Tetragonal Sr2FeO2Br2 from first principles

Sr2FeO2Br2 was modelled from Sr2CuO2Br2 (I4/mmm) by replacing Cu by Fe.

How was it computed?
VASP relaxed the cell in PBE+D3(BJ), with PBE PAW potentials (O, Fe, Br, Sr_sv), a 520 eV cutoff, Gaussian smearing of 0.1 eV.

Computing times, on virtual CPUs of a shared server
Method | k-points | One run
PBE+D3(BJ) (VASP) | 9×9×9 | 2.6 min on 4 CPUs
One run is the wall time to compute the 7-atom cell from scratch, at fixed geometry with those k-points, plus any analysis of its bands, orbitals and charges, which differs between methods.

The density of states is a broadened average over interpolated bands, and can be 20% or more from the value at the Fermi level itself. PBE+D3(BJ) often misses the gap of magnetic compounds like this one. The formation energy's elemental references include the Br2 molecule. Bulk Sr2FeO2Br2 was computed with parallel spins. At its relaxed geometry under PBE+D3(BJ), one antiparallel start ends about 215 meV per magnetic atom higher, and no other order was tried.

Where are the atoms?
The crystal is tetragonal (I4/mmm). Its primitive cell in JSON:
{"lattice_angstrom": [[0.0, -4.0585, 0.0], [-4.0585, 0.0, 0.0], [2.0292, -2.0292, -8.2658]], "species": ["O", "O", "Fe", "Br", "Br", "Sr", "Sr"], "fractional": [[0.0, 0.5, 0.0], [0.5, 0.0, 0.0], [0.0, 0.0, 0.0], [0.8209, 0.1791, 0.3582], [0.1791, 0.8209, 0.6418], [0.5997, 0.4003, 0.8006], [0.4003, 0.5997, 0.1994]]}

What does the calculation predict?
Method | Formation energy (eV/atom) | Spin moment per atom (μB) | Volume per atom (Å³) | Density of states at E_F (states/eV per atom)
PBE+D3(BJ) | −2.165 | 0.51 | 19.45 | 0.27

It has no band gap in PBE+D3(BJ), and the states at the Fermi level are mainly Fe d.